Relaxed structures: Rb2AgSbCl6

In Rb2AgSbCl6, every Sb atom was replaced by Y, In or Bi. Each began in the structure of Rb2AgSbCl6, and the atoms and the lattice relaxed within its symmetry.

Rb2AgSbCl6 (Fm-3m), unstable to distortion according to a learned potential, relaxed in TPSS (VASP):
{"group": "Fm-3m", "cell": {"a": 10.74}, "sites": [["Ag", "4b", 0, 0, 0.5], ["Cl", "24e", 0, 0, 0.2478], ["Rb", "8c", 0.25, 0.25, 0.25], ["Sb", "4a", 0, 0, 0]]}

Rb2AgYCl6 (Fm-3m), unstable to distortion according to a learned potential, relaxed in r2SCAN (VASP):
{"group": "Fm-3m", "cell": {"a": 10.623}, "sites": [["Ag", "4b", 0, 0, 0.5], ["Cl", "24e", 0, 0, 0.2463], ["Rb", "8c", 0.25, 0.25, 0.25], ["Y", "4a", 0, 0, 0]]}

Rb2AgYCl6 (Fm-3m), unstable to distortion according to a learned potential, relaxed in PBEsol (GPAW):
{"group": "Fm-3m", "cell": {"a": 10.498}, "sites": [["Ag", "4b", 0, 0, 0.5], ["Cl", "24e", 0, 0, 0.2471], ["Rb", "8c", 0.25, 0.25, 0.25], ["Y", "4a", 0, 0, 0]]}

Rb2AgInCl6 (Fm-3m), unstable to distortion according to a learned potential, relaxed in r2SCAN (VASP):
{"group": "Fm-3m", "cell": {"a": 10.406}, "sites": [["Ag", "4b", 0, 0, 0.5], ["Cl", "24e", 0, 0, 0.2427], ["In", "4a", 0, 0, 0], ["Rb", "8c", 0.25, 0.25, 0.25]]}

Rb2AgBiCl6 (Fm-3m), unstable to distortion according to a learned potential, relaxed in TPSS (VASP):
{"group": "Fm-3m", "cell": {"a": 10.854}, "sites": [["Ag", "4b", 0, 0, 0.5], ["Bi", "4a", 0, 0, 0], ["Cl", "24e", 0, 0, 0.2503], ["Rb", "8c", 0.25, 0.25, 0.25]]}

Rb2AgYCl6 (Fm-3m), held on the lattice of Rb2AgSbCl6, relaxed in r2SCAN (VASP):
{"group": "Fm-3m", "cell": {"a": 10.61}, "sites": [["Ag", "4b", 0, 0, 0.5], ["Cl", "24e", 0, 0, 0.2464], ["Rb", "8c", 0.25, 0.25, 0.25], ["Y", "4a", 0, 0, 0]]}

Rb2AgYCl6 (Fm-3m), held on the lattice of Rb2AgSbCl6, relaxed in PBEsol (GPAW):
{"group": "Fm-3m", "cell": {"a": 10.5}, "sites": [["Ag", "4b", 0, 0, 0.5], ["Cl", "24e", 0, 0, 0.2471], ["Rb", "8c", 0.25, 0.25, 0.25], ["Y", "4a", 0, 0, 0]]}
